Relaxed structures from a DFT study of Pt on Cu's site in Cu2O (Pn-3m)

They can include metastable forms and reference structures, such as a clean host or a free molecule. Learned potentials proposed many of the starting structures, and made any amorphous part.

A periodic cell (Cu35O18Pt, charge +1), relaxed in r2SCAN:
54
Lattice="0 -4.2466 -8.4931 -8.4931 0 4.2466 -4.2466 8.4931 0" pbc="T T T"
O -3.225 1.108 -7.496
Cu -4.195 -2.134 -6.458
Cu -4.23 2.29 -6.504
Cu -6.188 4.247 -6.518
Cu -2.186 0.05 -6.419
O -5.257 -1.068 -5.405
O -1.138 -1.028 -5.37
O -5.233 3.256 -5.302
O -9.538 3.278 -5.24
Cu -4.241 -0.001 -4.303
Cu -6.315 2.195 -4.268
Pt -8.472 -4.232 -4.238
Cu -6.274 -2.055 -4.234
Cu -2.122 -2.077 -4.232
Cu -8.421 0.019 -4.239
Cu -2.121 2.114 -4.241
Cu -10.737 2.314 -4.228
Cu -8.467 4.308 -4.168
Cu -4.16 4.258 -4.201
O -7.384 1.136 -3.217
O -3.228 1.078 -3.212
O -7.282 -3.06 -3.075
O -7.368 5.342 -3.129
Cu -6.368 0.025 -2.159
Cu -2.193 -0.047 -2.19
Cu -4.246 -2.107 -2.106
Cu -8.462 -2.047 -2.099
Cu -8.441 2.129 -2.098
Cu -4.287 2.118 -2.133
Cu -6.343 4.248 -2.066
Cu -4.246 6.309 -2.131
Cu -10.527 4.297 -2.037
O -5.354 -1.057 -1.075
O -5.416 7.331 -1.149
O -5.332 3.126 -1.014
O -9.51 3.153 -1.018
Cu -8.557 -0.009 -0.032
Cu -4.238 -0.027 -0.048
Cu -1.967 1.963 -0.003
Cu -6.404 2.064 0.035
Cu -4.291 4.253 -0.006
Cu -10.601 6.339 0.003
Cu -6.457 6.323 -0.016
Cu -8.499 4.252 0.053
O -3.155 0.999 1.018
O -7.479 0.991 1.066
O -11.586 5.283 1.133
O -7.488 5.336 1.142
Cu -6.378 4.254 2.119
Cu -10.531 4.212 2.18
Cu -8.522 6.409 2.214
Cu -6.507 0.013 2.282
Cu -8.473 1.972 2.263
O -9.48 3.159 3.248

A periodic cell (Cu35O18Pt, charge -1), relaxed in r2SCAN:
54
Lattice="0 -4.2466 -8.4931 -8.4931 0 4.2466 -4.2466 8.4931 0" pbc="T T T"
O -3.197 1.06 -7.424
Cu -4.224 -2.141 -6.404
Cu -2.156 -0.004 -6.37
Cu -4.246 2.208 -6.424
Cu -6.267 4.247 -6.448
O -5.265 -1.05 -5.36
O -1.11 -1.059 -5.302
O -9.56 3.203 -5.296
O -5.295 3.199 -5.273
Cu -6.303 -2.082 -4.256
Cu -8.485 -0.006 -4.259
Cu -4.243 0.031 -4.277
Cu -6.355 2.12 -4.253
Cu -8.481 4.244 -4.256
Pt -8.486 -4.242 -4.244
Cu -2.151 -2.12 -4.232
Cu -2.121 2.12 -4.248
Cu -10.706 2.213 -4.234
Cu -4.218 4.249 -4.233
O -7.41 1.045 -3.209
O -3.221 1.107 -3.189
O -7.437 5.297 -3.176
O -7.288 -3.06 -3.065
Cu -2.18 0.005 -2.157
Cu -4.248 6.336 -2.166
Cu -8.483 -2.086 -2.078
Cu -4.244 -2.124 -2.124
Cu -6.349 -0.001 -2.143
Cu -8.463 2.087 -2.138
Cu -4.268 2.157 -2.109
Cu -10.55 4.239 -2.092
Cu -6.384 4.247 -2.107
O -5.437 7.315 -1.177
O -5.295 -1.049 -1.071
O -9.514 3.133 -1.059
O -5.323 3.2 -1.04
Cu -8.518 -0.004 -0.016
Cu -4.251 0.003 0.01
Cu -2.029 2.04 -0.015
Cu -6.378 2.125 0.002
Cu -8.491 4.214 0.023
Cu -4.248 4.255 0.007
Cu -6.425 6.333 0.008
Cu -10.584 6.37 -0.015
O -7.438 1.045 1.023
O -3.171 1.046 1.048
O -11.628 5.308 1.052
O -7.471 5.299 1.104
Cu -6.369 4.246 2.118
Cu -10.578 4.255 2.119
Cu -6.46 0.005 2.199
Cu -8.481 2.038 2.176
Cu -8.51 6.39 2.152
O -9.535 3.188 3.17

A periodic cell (Cu35O18Pt, atomic moments summing to 1 μB), relaxed in r2SCAN:
54
Lattice="0 -4.2466 -8.4931 -8.4931 0 4.2466 -4.2466 8.4931 0" pbc="T T T"
O -3.216 1.093 -7.478
Cu -4.236 2.26 -6.48
Cu -6.226 4.244 -6.499
Cu -4.207 -2.144 -6.422
Cu -6.357 -0.002 -6.364
Cu -2.176 0.04 -6.406
O -5.241 -1.057 -5.371
O -1.127 -1.042 -5.363
O -9.539 3.25 -5.269
O -5.242 3.25 -5.294
Cu -4.224 0.025 -4.29
Cu -6.316 2.179 -4.267
Cu -6.278 -2.071 -4.248
Cu -2.125 -2.092 -4.239
Cu -8.44 0.003 -4.249
Cu -10.737 2.289 -4.241
Cu -8.463 4.284 -4.205
Cu -4.16 4.266 -4.218
O -7.391 1.112 -3.233
O -3.21 1.109 -3.207
O -7.376 5.32 -3.151
O -7.288 -3.067 -3.088
Cu -6.366 0.018 -2.171
Cu -2.192 -0.024 -2.181
Cu -8.468 -2.065 -2.107
Cu -4.238 -2.121 -2.126
Cu -8.438 2.132 -2.133
Cu -4.274 2.131 -2.121
Cu -6.344 4.244 -2.081
Cu -10.525 4.284 -2.069
Cu -4.244 6.313 -2.141
O -5.443 7.308 -1.169
O -5.341 -1.063 -1.101
O -5.328 3.142 -1.017
O -9.497 3.16 -1.042
Cu -8.545 -0.013 -0.04
Cu -4.263 -0.025 -0.041
Cu -1.99 1.964 -0.005
Cu -10.605 2.133 -0.006
Cu -6.406 2.074 0.014
Cu -4.28 4.248 0.001
Cu -6.448 6.321 0.006
Cu -10.59 6.351 -0.01
Cu -8.49 4.237 0.055
O -7.475 1.002 1.045
O -3.185 1.003 1.025
O -11.583 5.294 1.112
O -7.469 5.308 1.143
Cu -6.499 0.002 2.25
Cu -8.483 1.988 2.231
Cu -10.537 4.215 2.161
Cu -8.507 6.397 2.186
O -9.502 3.155 3.232
Pt -8.488 -0.001 4.243

A periodic cell (Cu79O40Pt, charge +1), relaxed in r2SCAN:
120
Lattice="4.2466 8.4931 8.4931 8.4931 -4.2466 8.4931 4.2466 8.4931 -8.4931" pbc="T T T"
Cu 6.374 6.383 -4.245
Cu 4.27 8.525 -4.215
Cu 6.399 10.629 -4.223
O 5.281 5.328 -3.217
O 5.336 9.576 -3.152
Cu 6.342 4.258 -2.161
Cu 4.241 6.397 -2.144
Cu 8.49 6.36 -2.138
Cu 6.395 8.497 -2.104
Cu 8.516 10.596 -2.119
Cu 6.357 12.714 -2.14
O 3.213 3.226 -1.103
O 7.458 7.421 -1.055
O 7.416 11.644 -1.084
Pt 0.008 0.004 -0.004
Cu 6.376 2.134 0.004
Cu 2.187 2.2 0.019
Cu 8.478 4.211 -0.028
Cu 4.274 4.267 -0.02
Cu 10.766 6.216 -0.005
Cu 6.391 6.366 0.001
Cu 4.251 8.497 -0.004
Cu 8.508 8.488 0.002
Cu 6.368 10.594 0.001
Cu 8.462 12.721 -0.025
O 9.567 5.257 1.019
O 9.509 13.817 1.01
O 5.353 1.078 1.106
O 5.336 5.304 1.063
O 5.314 9.536 1.074
O 9.551 9.567 1.056
O 1.183 1.181 1.165
Cu 10.774 4.241 1.973
Cu 8.505 15.015 1.988
Cu 8.495 2.124 2.145
Cu 2.142 4.278 2.137
Cu 6.401 4.254 2.129
Cu 8.535 6.333 2.094
Cu 4.249 6.358 2.107
Cu 6.384 8.477 2.126
Cu 10.6 8.508 2.126
Cu 8.478 10.614 2.121
Cu 6.356 12.704 2.145
Cu 10.577 12.782 2.086
Cu 2.205 0.069 2.201
Cu 4.285 2.149 2.152
Cu 12.769 6.434 2.169
O 11.621 11.696 3.143
O 3.226 -1.056 3.227
O 3.196 3.203 3.193
O 7.451 3.198 3.204
O 11.725 3.231 3.185
O 7.471 7.406 3.151
O 11.636 7.44 3.2
O 7.413 11.646 3.21
Cu 10.64 2.166 4.219
Cu 4.279 4.246 4.247
Cu 6.407 6.364 4.222
Cu 8.49 8.489 4.224
Cu 12.714 8.501 4.247
Cu 10.586 10.623 4.221
Cu 8.472 12.74 4.235
Cu 12.691 12.748 4.203
Cu 4.299 -0.007 4.289
Cu 8.52 0.002 4.253
Cu 6.403 2.12 4.27
Cu 8.5 4.257 4.272
Cu 10.589 6.382 4.272
Cu 6.351 10.575 4.269
O 5.37 1.044 5.348
O 9.576 1.097 5.278
O 5.359 5.304 5.292
O 9.521 5.342 5.343
O 5.272 9.506 5.303
O 9.541 9.547 5.291
O 13.793 9.545 5.302
O 13.766 13.795 5.264
Cu 10.636 0.041 6.343
Cu 4.229 6.311 6.325
Cu 8.496 10.621 6.348
Cu 12.71 10.605 6.344
Cu 14.788 12.672 6.29
Cu 6.415 -0.042 6.403
Cu 8.512 2.127 6.369
Cu 6.395 4.237 6.367
Cu 10.61 4.271 6.364
Cu 8.466 6.419 6.405
Cu 12.745 6.386 6.383
Cu 10.594 8.495 6.367
Cu 8.499 -2.271 6.501
Cu 6.228 8.504 6.518
O 15.812 11.564 7.327
O 7.446 3.178 7.436
O 11.681 3.21 7.414
O 11.661 7.442 7.428
O 11.643 11.678 7.39
O 7.489 -1.076 7.475
O 7.432 7.493 7.479
Cu 8.532 0.022 8.512
Cu 6.375 2.128 8.493
Cu 10.627 2.151 8.487
Cu 8.491 4.256 8.489
Cu 10.605 6.382 8.492
Cu 6.235 6.529 8.499
Cu 8.516 8.543 8.527
Cu 12.721 8.481 8.511
Cu 14.802 10.549 8.469
O 9.539 5.325 9.546
O 9.578 1.1 9.571
O 13.78 9.523 9.594
Cu 8.479 2.147 10.609
Cu 10.598 4.244 10.593
Cu 12.751 6.348 10.632
Cu 8.507 6.383 10.631
Cu 10.651 8.492 10.655
O 11.655 3.165 11.642
O 11.709 7.413 11.707
Cu 10.591 2.115 12.716
Cu 12.721 4.216 12.705
Cu 10.618 6.356 12.736

A periodic cell (Cu79O40Pt, charge -1), relaxed in r2SCAN:
120
Lattice="4.2466 8.4931 8.4931 8.4931 -4.2466 8.4931 4.2466 8.4931 -8.4931" pbc="T T T"
Cu 6.368 6.358 -4.239
Cu 6.384 10.623 -4.245
O 5.3 5.308 -3.178
O 5.319 9.568 -3.179
Cu 6.367 4.246 -2.125
Cu 4.242 6.374 -2.121
Cu 8.486 6.386 -2.125
Cu 6.373 8.503 -2.12
Cu 8.494 10.613 -2.125
O 3.212 3.209 -1.102
O 7.426 7.436 -1.058
O 7.43 11.673 -1.068
Pt 0.003 0.002 0.003
Cu 6.373 2.126 0.001
Cu 2.174 2.169 0
Cu 8.494 4.244 -0.001
Cu 4.26 4.254 -0.013
Cu 10.705 6.292 -0.01
Cu 6.373 6.371 0.003
Cu 4.248 8.494 -0.001
Cu 8.499 8.487 -0.004
Cu 6.376 10.612 -0.004
Cu 8.491 12.725 0.003
O 5.318 1.065 1.065
O 5.312 5.308 1.063
O 9.55 5.304 1.052
O 5.311 9.554 1.054
O 9.552 9.556 1.051
O 9.544 13.78 1.062
O 1.189 1.179 1.177
Cu 10.71 4.252 2.048
Cu 4.255 2.127 2.125
Cu 8.495 2.134 2.146
Cu 2.132 4.255 2.127
Cu 6.381 4.255 2.126
Cu 4.243 6.363 2.121
Cu 8.505 6.361 2.112
Cu 6.378 8.496 2.113
Cu 10.6 8.492 2.117
Cu 8.493 10.613 2.118
Cu 6.37 12.732 2.144
Cu 10.606 12.729 2.117
Cu 8.495 14.942 2.056
Cu 2.175 -0.003 2.163
Cu 12.744 6.409 2.159
O 3.215 -1.095 3.212
O 3.197 3.194 3.187
O 7.435 3.199 3.198
O 11.685 3.192 3.217
O 7.442 7.43 3.163
O 11.641 7.444 3.203
O 7.442 11.672 3.19
O 11.672 11.675 3.182
Cu 8.494 -0.005 4.25
Cu 4.267 4.245 4.242
Cu 6.391 6.376 4.237
Cu 4.245 8.485 4.227
Cu 8.482 8.492 4.238
Cu 6.373 10.603 4.234
Cu 10.611 10.61 4.238
Cu 8.494 12.745 4.243
Cu 12.729 12.742 4.239
Cu 4.261 -0.003 4.254
Cu 6.378 2.132 4.255
Cu 10.615 2.136 4.258
Cu 8.505 4.249 4.256
Cu 12.742 4.255 4.265
Cu 10.597 6.365 4.257
Cu 12.721 8.497 4.251
O 5.317 1.066 5.31
O 9.546 1.069 5.303
O 5.347 5.298 5.29
O 9.546 5.311 5.33
O 5.304 9.548 5.276
O 9.554 9.542 5.295
O 13.791 9.548 5.307
O 13.776 13.833 5.281
Cu 10.619 0.009 6.347
Cu 4.246 6.333 6.336
Cu 8.494 10.607 6.347
Cu 14.815 12.742 6.331
Cu 8.495 -2.202 6.438
Cu 6.384 0.012 6.375
Cu 8.495 2.128 6.375
Cu 6.388 4.25 6.376
Cu 10.61 4.244 6.38
Cu 8.485 6.38 6.382
Cu 12.746 6.378 6.372
Cu 6.283 8.491 6.445
Cu 10.609 8.488 6.368
Cu 14.857 8.486 6.366
Cu 12.735 10.617 6.369
O 15.804 11.566 7.32
O 7.446 -1.039 7.43
O 7.437 3.186 7.441
O 11.678 3.187 7.438
O 7.442 7.44 7.442
O 11.678 7.435 7.43
O 11.674 11.68 7.43
Cu 8.498 0.017 8.49
Cu 6.371 2.125 8.493
Cu 10.612 2.129 8.497
Cu 8.491 4.254 8.496
Cu 10.617 6.371 8.489
Cu 6.285 6.451 8.503
Cu 8.498 8.5 8.495
Cu 12.731 8.488 8.506
Cu 14.816 10.574 8.493
O 9.564 5.305 9.549
O 9.559 1.068 9.561
O 13.778 9.533 9.594
Cu 8.495 2.129 10.617
Cu 10.615 4.237 10.612
Cu 8.506 6.355 10.619
Cu 12.747 6.366 10.614
Cu 10.623 8.496 10.618
O 11.669 3.172 11.672
O 11.689 7.432 11.671
Cu 10.603 2.118 12.737
Cu 10.621 6.381 12.732

A periodic cell (Cu79O40Pt, atomic moments summing to 1 μB), relaxed in r2SCAN:
120
Lattice="4.2466 8.4931 8.4931 8.4931 -4.2466 8.4931 4.2466 8.4931 -8.4931" pbc="T T T"
Cu 6.371 6.38 -4.244
Cu 4.265 8.522 -4.22
Cu 6.393 10.627 -4.229
O 5.288 5.324 -3.207
O 5.332 9.575 -3.157
Cu 6.347 4.251 -2.153
Cu 4.242 6.388 -2.134
Cu 8.483 6.364 -2.133
Cu 6.387 8.498 -2.106
Cu 8.505 10.6 -2.116
O 3.21 3.217 -1.104
O 7.444 7.422 -1.054
O 7.42 11.654 -1.071
Cu 6.369 2.123 0.001
Cu 2.183 2.185 0.012
Cu 8.475 4.214 -0.024
Pt 12.738 4.246 0
Cu 4.265 4.258 -0.017
Cu 10.735 6.228 -0.004
Cu 6.38 6.363 0.002
Cu 4.246 8.493 0
Cu 8.5 8.486 0.003
Cu 6.368 10.6 0.004
Cu 8.469 12.726 -0.01
O 9.546 5.265 1.033
O 9.519 13.812 1.029
O 5.34 1.069 1.096
O 5.323 5.302 1.064
O 5.308 9.541 1.069
O 9.547 9.561 1.056
O 1.184 1.176 1.166
Cu 10.737 4.24 2.004
Cu 8.498 14.989 2.018
Cu 4.274 2.141 2.144
Cu 8.492 2.126 2.15
Cu 6.387 4.248 2.128
Cu 2.134 4.268 2.132
Cu 8.518 6.345 2.103
Cu 4.242 6.356 2.111
Cu 6.377 8.48 2.121
Cu 10.596 8.5 2.123
Cu 8.48 10.611 2.124
Cu 10.587 12.771 2.093
Cu 2.196 0.045 2.189
Cu 12.754 6.42 2.161
Cu 6.358 12.712 2.153
O 11.633 11.688 3.15
O 3.225 -1.063 3.227
O 3.193 3.199 3.19
O 7.441 3.196 3.205
O 11.709 3.221 3.199
O 7.454 7.414 3.16
O 11.637 7.439 3.199
O 7.422 11.652 3.209
Cu 10.634 2.155 4.233
Cu 4.27 4.244 4.247
Cu 6.396 6.365 4.23
Cu 8.486 8.488 4.23
Cu 12.716 8.495 4.247
Cu 10.592 10.617 4.222
Cu 8.48 12.74 4.24
Cu 12.696 12.743 4.21
Cu 4.29 -0.003 4.284
Cu 8.507 0 4.255
Cu 6.395 2.122 4.273
Cu 8.5 4.252 4.266
Cu 10.591 6.374 4.265
Cu 6.354 10.585 4.261
O 5.355 1.051 5.346
O 9.566 1.088 5.286
O 5.351 5.299 5.296
O 9.531 5.327 5.336
O 5.277 9.518 5.293
O 9.545 9.544 5.291
O 13.792 9.54 5.304
O 13.76 13.806 5.267
Cu 10.628 0.028 6.342
Cu 4.234 6.319 6.334
Cu 8.494 10.614 6.346
Cu 14.791 12.698 6.303
Cu 6.4 -0.033 6.402
Cu 8.507 2.127 6.371
Cu 6.391 4.237 6.371
Cu 10.609 4.26 6.373
Cu 8.467 6.395 6.394
Cu 12.743 6.383 6.383
Cu 10.598 8.491 6.366
Cu 14.851 8.471 6.362
Cu 12.711 10.598 6.351
Cu 8.487 -2.252 6.475
Cu 6.246 8.496 6.488
O 15.797 11.559 7.325
O 7.44 3.176 7.439
O 11.677 3.198 7.424
O 11.662 7.437 7.431
O 11.645 11.67 7.398
O 7.466 -1.075 7.466
O 7.437 7.474 7.462
Cu 8.516 0.011 8.505
Cu 6.37 2.122 8.494
Cu 10.618 2.139 8.49
Cu 8.486 4.252 8.492
Cu 10.605 6.376 8.492
Cu 6.247 6.511 8.497
Cu 8.509 8.526 8.519
Cu 12.719 8.481 8.512
Cu 14.798 10.555 8.482
O 9.541 5.318 9.549
O 9.566 1.085 9.565
O 13.774 9.521 9.6
Cu 8.481 2.138 10.61
Cu 10.598 4.241 10.6
Cu 8.502 6.377 10.627
Cu 12.744 6.352 10.628
Cu 10.639 8.489 10.647
O 11.653 3.164 11.65
O 11.7 7.417 11.7
Cu 10.592 2.112 12.723
Cu 12.721 4.218 12.712
Cu 10.615 6.362 12.737

A periodic cell (Cu35O18Pt, charge +1), relaxed in HSE06:
54
Lattice="0 -4.2466 -8.4931 -8.4931 0 4.2466 -4.2466 8.4931 0" pbc="T T T"
O -3.225 1.113 -7.5
Cu -4.229 2.28 -6.508
Cu -6.211 4.25 -6.507
Cu -4.196 -2.144 -6.444
Cu -2.174 0.053 -6.426
O -5.251 -1.065 -5.397
O -1.131 -1.028 -5.368
O -5.231 3.258 -5.326
O -9.557 3.268 -5.244
Cu -4.24 0.013 -4.302
Cu -6.314 2.201 -4.276
Pt -8.476 -4.235 -4.238
Cu -6.273 -2.055 -4.235
Cu -2.124 -2.091 -4.246
Cu -8.436 0.028 -4.228
Cu -2.12 2.121 -4.239
Cu -10.736 2.298 -4.238
Cu -8.463 4.301 -4.185
Cu -4.175 4.27 -4.208
O -7.382 1.138 -3.219
O -3.223 1.086 -3.209
O -7.297 -3.078 -3.092
O -7.37 5.335 -3.137
Cu -2.188 -0.033 -2.186
Cu -8.455 -2.052 -2.095
Cu -4.237 -2.11 -2.109
Cu -6.372 0.033 -2.15
Cu -8.449 2.136 -2.11
Cu -4.275 2.118 -2.122
Cu -6.347 4.234 -2.077
Cu -4.259 6.315 -2.136
Cu -10.528 4.291 -2.043
O -5.35 -1.06 -1.081
O -5.408 7.347 -1.136
O -5.335 3.124 -1.015
O -9.509 3.157 -1.02
Cu -8.546 -0.015 -0.027
Cu -4.247 -0.029 -0.039
Cu -1.969 1.971 0.004
Cu -6.403 2.058 0.04
Cu -4.276 4.236 -0.013
Cu -6.445 6.324 -0.006
Cu -10.599 6.357 0.019
Cu -8.493 4.242 0.061
O -3.147 1.004 1.014
O -7.483 0.995 1.089
O -11.592 5.285 1.132
O -7.482 5.333 1.143
Cu -6.368 4.257 2.12
Cu -10.544 4.207 2.187
Cu -8.52 6.414 2.204
Cu -6.497 0.016 2.275
Cu -8.48 1.98 2.269
O -9.485 3.151 3.256

A periodic cell (Cu35O18Pt, net moment 1 μB), relaxed in HSE06:
54
Lattice="0 -4.2466 -8.4931 -8.4931 0 4.2466 -4.2466 8.4931 0" pbc="T T T"
O -3.208 1.091 -7.477
Cu -4.231 2.238 -6.464
Cu -6.247 4.242 -6.475
Cu -4.206 -2.149 -6.42
Cu -6.356 0.003 -6.365
Cu -2.159 0.031 -6.414
O -5.244 -1.06 -5.372
O -1.117 -1.044 -5.357
O -9.548 3.247 -5.271
O -5.246 3.242 -5.3
Cu -6.286 -2.073 -4.251
Cu -2.123 -2.109 -4.252
Cu -4.228 0.026 -4.291
Cu -6.323 2.176 -4.266
Cu -8.457 0.014 -4.243
Cu -10.719 2.266 -4.247
Cu -8.458 4.279 -4.217
Cu -4.179 4.271 -4.217
O -7.395 1.109 -3.224
O -3.206 1.102 -3.207
O -7.383 5.318 -3.156
O -7.3 -3.082 -3.099
Cu -6.37 0.02 -2.158
Cu -2.18 -0.017 -2.178
Cu -8.469 -2.075 -2.109
Cu -4.235 -2.119 -2.125
Cu -8.455 2.131 -2.132
Cu -4.261 2.128 -2.117
Cu -6.349 4.236 -2.092
Cu -10.537 4.273 -2.073
Cu -4.25 6.324 -2.141
O -5.425 7.328 -1.154
O -5.335 -1.063 -1.095
O -5.324 3.146 -1.026
O -9.504 3.161 -1.043
Cu -8.534 -0.016 -0.033
Cu -4.262 -0.024 -0.031
Cu -2.003 1.985 -0.001
Cu -10.602 2.132 -0.003
Cu -6.394 2.079 0.017
Cu -8.485 4.232 0.048
Cu -4.262 4.238 -0.004
Cu -6.433 6.323 0.006
Cu -10.593 6.364 0.003
O -3.173 1.006 1.025
O -7.47 1.014 1.051
O -11.597 5.298 1.109
O -7.469 5.312 1.135
Cu -6.473 0.009 2.226
Cu -8.487 2.014 2.217
Cu -10.556 4.222 2.167
Cu -8.511 6.402 2.179
O -9.511 3.16 3.231
Pt -8.486 0 4.244

A periodic cell (Cu35O18Pt, charge -1), relaxed in HSE06:
54
Lattice="0 -4.2466 -8.4931 -8.4931 0 4.2466 -4.2466 8.4931 0" pbc="T T T"
O -3.19 1.057 -7.425
Cu -4.231 -2.134 -6.394
Cu -2.145 -0.006 -6.376
Cu -4.243 2.2 -6.42
Cu -6.284 4.244 -6.434
O -5.274 -1.051 -5.351
O -1.103 -1.066 -5.308
O -9.546 3.2 -5.303
O -5.294 3.2 -5.268
Cu -6.319 -2.092 -4.258
Cu -8.493 -0.001 -4.261
Cu -4.244 0.03 -4.275
Cu -8.477 4.242 -4.253
Pt -8.485 -4.243 -4.245
Cu -2.143 -2.129 -4.239
Cu -6.359 2.127 -4.245
Cu -10.69 2.202 -4.241
Cu -4.222 4.256 -4.228
O -7.417 1.047 -3.207
O -3.215 1.102 -3.188
O -7.434 5.297 -3.175
O -7.316 -3.088 -3.091
Cu -2.168 0.007 -2.151
Cu -8.489 -2.1 -2.097
Cu -4.244 -2.123 -2.123
Cu -6.36 -0.004 -2.139
Cu -8.472 2.095 -2.137
Cu -4.261 2.149 -2.111
Cu -10.563 4.239 -2.096
Cu -6.373 4.25 -2.109
Cu -4.243 6.35 -2.149
O -5.409 7.342 -1.152
O -5.299 -1.049 -1.071
O -9.519 3.139 -1.06
O -5.316 3.198 -1.042
Cu -8.513 -0.009 -0.02
Cu -4.254 0.006 0.006
Cu -2.042 2.049 -0.01
Cu -10.614 2.12 -0.001
Cu -6.375 2.119 -0.005
Cu -8.49 4.216 0.022
Cu -4.24 4.249 0.009
Cu -6.411 6.342 0.008
Cu -10.591 6.378 -0.009
O -7.439 1.045 1.019
O -3.183 1.049 1.053
O -11.634 5.315 1.059
O -7.461 5.3 1.095
Cu -6.369 4.247 2.119
Cu -10.589 4.256 2.125
Cu -8.502 6.382 2.141
Cu -6.444 0.005 2.185
Cu -8.487 2.047 2.172
O -9.543 3.192 3.172

A periodic cell (Cu35O18Pt, charge +1), relaxed in DD-RSH-CAM:
54
Lattice="0 -4.2466 -8.4931 -8.4931 0 4.2466 -4.2466 8.4931 0" pbc="T T T"
O -3.222 1.121 -7.498
Cu -4.23 2.269 -6.499
Cu -6.224 4.251 -6.495
Cu -4.198 -2.147 -6.44
Cu -6.366 0.01 -6.373
Cu -2.17 0.052 -6.425
O -5.25 -1.063 -5.395
O -1.127 -1.026 -5.359
O -5.235 3.255 -5.338
O -9.57 3.261 -5.248
Cu -4.238 0.019 -4.304
Cu -6.315 2.198 -4.277
Pt -8.476 -4.235 -4.238
Cu -6.273 -2.057 -4.236
Cu -2.126 -2.096 -4.249
Cu -8.44 0.028 -4.228
Cu -10.727 2.283 -4.24
Cu -8.466 4.296 -4.195
Cu -4.178 4.268 -4.215
O -7.381 1.133 -3.217
O -3.222 1.089 -3.208
O -7.303 -3.081 -3.094
O -7.379 5.333 -3.141
Cu -2.189 -0.031 -2.184
Cu -8.455 -2.05 -2.09
Cu -4.237 -2.11 -2.11
Cu -6.367 0.035 -2.144
Cu -8.451 2.134 -2.114
Cu -4.273 2.121 -2.12
Cu -6.353 4.232 -2.083
Cu -4.259 6.313 -2.141
Cu -10.528 4.288 -2.046
O -5.342 -1.059 -1.078
O -5.404 7.348 -1.135
O -5.336 3.13 -1.018
O -9.509 3.155 -1.023
Cu -8.541 -0.012 -0.02
Cu -4.245 -0.025 -0.031
Cu -1.979 1.985 0.006
Cu -10.612 2.122 0.008
Cu -6.402 2.062 0.041
Cu -4.272 4.236 -0.011
Cu -6.445 6.324 -0.004
Cu -10.595 6.362 0.022
Cu -8.493 4.236 0.063
O -3.135 1.01 1.017
O -7.479 1 1.101
O -11.594 5.284 1.124
O -7.482 5.33 1.142
Cu -10.547 4.208 2.187
Cu -8.518 6.416 2.2
Cu -6.485 0.015 2.263
Cu -8.481 1.991 2.26
O -9.488 3.144 3.256

A periodic cell (Cu35O18Pt, net moment 1 μB), relaxed in DD-RSH-CAM:
54
Lattice="0 -4.2466 -8.4931 -8.4931 0 4.2466 -4.2466 8.4931 0" pbc="T T T"
O -3.201 1.121 -7.48
Cu -4.214 -2.143 -6.417
Cu -6.356 0.004 -6.366
Cu -2.163 0.045 -6.413
Cu -4.246 2.2 -6.406
Cu -6.293 4.228 -6.415
O -5.25 -1.06 -5.367
O -1.117 -1.042 -5.365
O -9.552 3.228 -5.279
O -5.259 3.222 -5.264
Cu -6.293 -2.082 -4.255
Cu -2.132 -2.097 -4.252
Cu -4.228 0.026 -4.286
Cu -10.738 2.297 -4.253
Pt -8.483 -4.245 -4.249
Cu -8.457 -0.001 -4.247
Cu -6.327 2.144 -4.246
Cu -8.47 4.277 -4.223
Cu -4.171 4.258 -4.213
O -7.413 1.095 -3.205
O -3.195 1.093 -3.196
O -7.394 5.322 -3.161
O -7.309 -3.074 -3.096
Cu -6.359 0.007 -2.164
Cu -2.162 -0.016 -2.167
Cu -8.483 -2.083 -2.108
Cu -4.235 -2.118 -2.124
Cu -8.476 2.131 -2.139
Cu -4.241 2.125 -2.11
Cu -6.361 4.248 -2.086
Cu -10.555 4.271 -2.083
Cu -4.237 6.333 -2.142
O -5.414 7.321 -1.156
O -5.324 -1.066 -1.088
O -9.518 3.168 -1.053
O -5.306 3.16 -1.044
Cu -8.544 -0.004 -0.036
Cu -4.248 -0.023 -0.024
Cu -1.983 1.955 0.004
Cu -10.603 2.131 -0.001
Cu -6.39 2.111 -0.003
Cu -8.486 4.23 0.042
Cu -4.26 4.253 0
Cu -6.425 6.333 0.01
Cu -10.585 6.352 0.003
O -7.458 1.034 1.016
O -3.168 1.024 1.032
O -11.597 5.295 1.117
O -7.464 5.313 1.126
Cu -6.426 0.024 2.166
Cu -8.471 2.053 2.159
Cu -10.553 4.207 2.165
Cu -8.503 6.396 2.174
O -9.517 3.13 3.233

A periodic cell (Cu35O18Pt, charge -1), relaxed in DD-RSH-CAM:
54
Lattice="0 -4.2466 -8.4931 -8.4931 0 4.2466 -4.2466 8.4931 0" pbc="T T T"
O -3.186 1.047 -7.422
Cu -4.243 -2.13 -6.387
Cu -2.14 -0.013 -6.376
Cu -4.243 2.19 -6.414
Cu -6.297 4.245 -6.425
O -1.097 -1.067 -5.304
O -5.28 -1.047 -5.341
O -9.531 3.193 -5.309
O -5.296 3.194 -5.261
Cu -6.325 -2.093 -4.259
Cu -8.495 0.004 -4.261
Cu -4.245 0.03 -4.273
Cu -8.476 4.242 -4.255
Pt -8.486 -4.243 -4.245
Cu -2.141 -2.134 -4.242
Cu -6.361 2.125 -4.238
Cu -10.678 2.193 -4.242
Cu -4.223 4.253 -4.23
O -7.42 1.047 -3.201
O -3.212 1.098 -3.191
O -7.436 5.298 -3.176
O -7.31 -3.082 -3.081
Cu -2.164 0.011 -2.151
Cu -8.494 -2.102 -2.099
Cu -4.243 -2.123 -2.123
Cu -6.361 -0.005 -2.136
Cu -8.479 2.098 -2.137
Cu -4.253 2.146 -2.112
Cu -10.567 4.235 -2.096
Cu -6.371 4.251 -2.112
Cu -4.238 6.352 -2.148
O -5.417 7.335 -1.162
O -5.297 -1.05 -1.071
O -9.522 3.144 -1.058
O -5.312 3.198 -1.049
Cu -8.511 -0.006 -0.019
Cu -4.255 0.006 0.007
Cu -10.614 2.121 -0.001
Cu -6.372 2.121 -0.011
Cu -2.054 2.057 -0.008
Cu -8.489 4.215 0.021
Cu -4.238 4.244 0.01
Cu -6.406 6.343 0.009
Cu -10.593 6.382 -0.006
O -7.436 1.052 1.012
O -3.198 1.055 1.06
O -11.638 5.316 1.055
O -7.454 5.296 1.087
Cu -6.368 4.247 2.119
Cu -10.594 4.262 2.125
Cu -8.489 6.378 2.135
Cu -6.433 0.004 2.176
Cu -8.489 2.057 2.165
O -9.547 3.202 3.17
